Relaxed structures: Sr2HfNbO6

In Sr2HfNbO6, every Hf atom was replaced by Ti, Zr or Sn. Each began in the structure of Sr2HfNbO6, and the atoms and the lattice relaxed within its symmetry.

Sr2HfNbO6 (P4/mmm), unstable to distortion according to a learned potential, relaxed in PBE:
{"group": "P4/mmm", "cell": {"a": 4.105, "c": 8.224}, "sites": [["Hf", "1b", 0, 0, 0.5], ["Nb", "1a", 0, 0, 0], ["O", "2e", 0, 0.5, 0.5], ["O", "2f", 0, 0.5, 0], ["O", "2g", 0, 0, 0.2464], ["Sr", "2h", 0.5, 0.5, 0.2472]]}

Sr2TiNbO6 (P4/mmm), held on the lattice of Sr2HfNbO6, relaxed in PBE:
{"group": "P4/mmm", "cell": {"a": 4.105, "c": 8.224}, "sites": [["Nb", "1a", 0, 0, 0], ["O", "2e", 0, 0.5, 0.5], ["O", "2f", 0, 0.5, 0], ["O", "2g", 0, 0, 0.2496], ["Sr", "2h", 0.5, 0.5, 0.2677], ["Ti", "1b", 0, 0, 0.5]]}
